Relaxed structures: Hf3Co4Ge2Si2

One point defect at a time was put into Hf3Co4Ge2Si2: Ge-on-Co antisite; Ge vacancy. The perfect cell has 33 atoms. Its lattice was held, and the atoms relaxed.

Hf3Co4Ge2Si2 (Immm), relaxed in r2SCAN+rVV10:
{"group": "Immm", "cell": {"a": 3.734, "b": 6.461, "c": 12.68}, "sites": [["Co", "8l", 0, 0.3004, 0.3205], ["Ge", "4h", 0, 0.2003, 0.5], ["Hf", "2a", 0, 0, 0], ["Hf", "4j", 0, 0.5, 0.1308], ["Si", "4i", 0, 0, 0.215]]}

A neutral Ge-on-Co antisite in Hf3Co4Ge2Si2 (Immm), 33-atom cell, relaxed in r2SCAN:
33
Lattice="1.8711 3.2405 6.3572 -1.8711 -3.2405 6.3572 7.4843 -6.4811 0" pbc="T T T"
Hf 3.794 -3.236 1.653
Co 5.615 -5.188 2.28
Co 1.823 -1.268 2.311
Si 7.475 -6.459 2.728
Si 5.627 -3.287 3.627
Si 1.979 -3.118 3.603
Co 7.529 -4.553 4.075
Co 3.705 -4.514 4.068
Co -0.005 -2.079 4.097
Co 3.825 -1.912 4.116
Hf 5.603 -6.507 4.686
Hf 1.834 -0.098 4.721
Ge 3.769 -5.177 6.337
Ge 7.45 -5.201 6.334
Hf 5.623 -3.24 6.348
Ge 3.737 -7.78 6.359
Hf 1.935 -3.207 6.363
Hf 9.294 -3.245 6.368
Ge -0.011 -1.349 6.394
Ge 3.763 -1.272 6.404
Ge 3.762 1.326 6.429
Hf 5.594 -6.511 7.996
Hf 1.839 0.108 7.965
Co 3.801 -4.544 8.612
Co 7.469 -4.513 8.627
Co 0.085 -1.945 8.717
Co 3.651 -1.925 8.699
Si 1.894 -3.462 9.003
Si 5.601 -3.189 9.081
Si 7.359 -6.343 9.958
Ge 1.852 -1.303 10.324
Co 5.532 -5.153 10.437
Hf 3.785 -3.274 11.069

A neutral Ge-on-Co antisite in Hf3Co4Ge2Si2 (Immm), 33-atom cell, relaxed in PBEsol:
33
Lattice="1.8636 3.2272 6.331 -1.8636 -3.2272 6.331 7.4546 -6.4544 0" pbc="T T T"
Hf 3.778 -3.222 1.639
Co 5.594 -5.168 2.264
Co 1.813 -1.261 2.299
Si 7.444 -6.435 2.72
Si 5.606 -3.279 3.609
Si 1.974 -3.103 3.586
Co 3.693 -4.497 4.057
Co 7.499 -4.533 4.063
Co -0.006 -2.067 4.083
Co 3.818 -1.908 4.108
Hf 5.581 -6.483 4.676
Hf 1.83 -0.095 4.71
Ge 3.721 -7.747 6.332
Ge 3.755 -5.156 6.312
Ge 7.42 -5.184 6.307
Hf 1.928 -3.195 6.332
Hf 5.602 -3.227 6.324
Hf 9.256 -3.235 6.339
Ge -0.012 -1.347 6.365
Ge 3.75 -1.266 6.378
Ge 3.747 1.323 6.409
Hf 1.83 0.1 7.927
Hf 5.573 -6.489 7.953
Co 3.793 -4.527 8.575
Co 7.435 -4.491 8.581
Co 0.081 -1.935 8.674
Co 3.641 -1.917 8.656
Si 1.886 -3.448 8.963
Si 5.579 -3.173 9.046
Si 7.326 -6.311 9.915
Ge 1.842 -1.298 10.288
Co 5.502 -5.13 10.4
Hf 3.765 -3.251 11.032

A neutral Ge-on-Co antisite in Hf3Co4Ge2Si2 (Immm), 33-atom cell, relaxed in r2SCAN+rVV10:
33
Lattice="1.8668 3.2306 6.3401 -1.8668 -3.2306 6.3401 7.467 -6.4613 0" pbc="T T T"
Hf 3.784 -3.226 1.647
Co 5.602 -5.172 2.272
Co 1.819 -1.264 2.303
Si 7.457 -6.44 2.721
Si 5.614 -3.277 3.617
Si 1.974 -3.109 3.593
Co 3.697 -4.5 4.059
Co 7.511 -4.539 4.066
Co -0.006 -2.07 4.087
Co 3.815 -1.907 4.106
Hf 5.59 -6.487 4.676
Hf 1.831 -0.096 4.71
Ge 3.729 -7.757 6.342
Ge 3.76 -5.162 6.32
Ge 7.433 -5.186 6.317
Hf 1.929 -3.198 6.344
Hf 5.61 -3.23 6.332
Hf 9.274 -3.237 6.35
Ge -0.011 -1.344 6.376
Ge 3.755 -1.269 6.387
Ge 3.753 1.321 6.412
Hf 1.835 0.105 7.943
Hf 5.582 -6.491 7.973
Co 3.793 -4.53 8.589
Co 7.451 -4.499 8.602
Co 0.083 -1.938 8.691
Co 3.645 -1.919 8.673
Si 1.889 -3.448 8.978
Si 5.589 -3.18 9.056
Si 7.343 -6.325 9.932
Ge 1.848 -1.298 10.301
Co 5.52 -5.137 10.41
Hf 3.775 -3.263 11.041

A neutral Ge vacancy in Hf3Co4Ge2Si2 (Immm), 33-atom cell, relaxed in r2SCAN:
32
Lattice="1.8711 3.2405 6.3572 -1.8711 -3.2405 6.3572 7.4843 -6.4811 0" pbc="T T T"
Hf 3.738 -3.235 1.651
Co 5.617 -5.235 2.225
Co 1.863 -1.296 2.288
Si 0.002 -0.026 2.714
Si 1.861 -3.264 3.604
Si 5.615 -3.266 3.602
Co 7.476 -4.542 4.024
Co 3.743 -4.545 4.054
Co 0.002 -1.956 4.08
Co 3.727 -1.968 4.081
Hf 5.684 -6.408 4.705
Hf 1.809 0.032 4.706
Hf 5.623 -9.693 6.357
Ge 3.771 -7.729 6.357
Ge 3.768 -5.15 6.357
Hf 5.705 -3.259 6.357
Hf 1.819 -3.23 6.357
Ge 3.745 -1.328 6.357
Ge -0.012 -1.221 6.357
Ge 3.7 1.276 6.357
Hf 5.684 -6.408 8.01
Hf 1.809 0.032 8.008
Co 0.002 -1.956 8.634
Co 3.727 -1.968 8.633
Co 3.743 -4.545 8.66
Co 7.476 -4.542 8.69
Si 1.861 -3.264 9.111
Si 5.615 -3.266 9.112
Si 0.002 -0.026 10
Co 1.863 -1.296 10.427
Co 5.617 -5.235 10.489
Hf 3.738 -3.235 11.064

A neutral Ge vacancy in Hf3Co4Ge2Si2 (Immm), 33-atom cell, relaxed in PBEsol:
32
Lattice="1.8636 3.2272 6.331 -1.8636 -3.2272 6.331 7.4546 -6.4544 0" pbc="T T T"
Hf 7.442 -6.443 0
Hf 3.724 -3.221 1.633
Co 5.596 -5.211 2.214
Co 1.855 -1.29 2.273
Si 0.003 -0.023 2.706
Si 1.852 -3.25 3.585
Si 5.594 -3.251 3.585
Co 3.728 -4.524 4.041
Co 7.448 -4.523 4.028
Co 3.713 -1.962 4.067
Co -0.001 -1.948 4.068
Hf 5.662 -6.381 4.695
Hf 1.8 0.028 4.702
Ge 3.763 -7.687 6.331
Ge 3.755 -5.12 6.331
Hf 5.707 -3.252 6.331
Hf 1.806 -3.217 6.331
Ge 3.734 -1.329 6.331
Ge -0.022 -1.219 6.331
Ge 3.685 1.269 6.331
Hf 5.662 -6.381 7.967
Hf 1.8 0.028 7.96
Co 3.728 -4.524 8.621
Co 7.448 -4.523 8.634
Co 3.713 -1.962 8.595
Co -0.001 -1.948 8.594
Si 1.852 -3.25 9.077
Si 5.594 -3.251 9.077
Si 0.003 -0.023 9.956
Co 5.596 -5.211 10.448
Co 1.855 -1.29 10.389
Hf 3.724 -3.221 11.029

A neutral Ge vacancy in Hf3Co4Ge2Si2 (Immm), 33-atom cell, relaxed in r2SCAN+rVV10:
32
Lattice="1.8668 3.2306 6.3401 -1.8668 -3.2306 6.3401 7.467 -6.4613 0" pbc="T T T"
Hf 3.73 -3.225 1.644
Co 5.604 -5.217 2.22
Co 1.86 -1.292 2.281
Si 0.002 -0.025 2.707
Si 1.856 -3.253 3.594
Si 5.603 -3.255 3.593
Co 3.734 -4.531 4.044
Co 7.459 -4.529 4.023
Co 0.001 -1.95 4.07
Co 3.719 -1.962 4.072
Hf 5.671 -6.389 4.695
Hf 1.804 0.033 4.698
Hf 5.603 -9.67 6.34
Ge 3.764 -7.703 6.34
Ge 3.759 -5.133 6.34
Hf 5.699 -3.254 6.34
Hf 1.815 -3.22 6.34
Ge 3.738 -1.325 6.34
Ge -0.015 -1.22 6.34
Ge 3.692 1.271 6.34
Hf 5.671 -6.389 7.986
Hf 1.804 0.033 7.982
Co 3.734 -4.531 8.636
Co 0.001 -1.95 8.61
Co 3.719 -1.962 8.609
Co 7.459 -4.529 8.658
Si 1.856 -3.253 9.087
Si 5.603 -3.255 9.087
Si 0.002 -0.025 9.974
Co 1.86 -1.292 10.4
Co 5.604 -5.217 10.46
Hf 3.73 -3.225 11.036
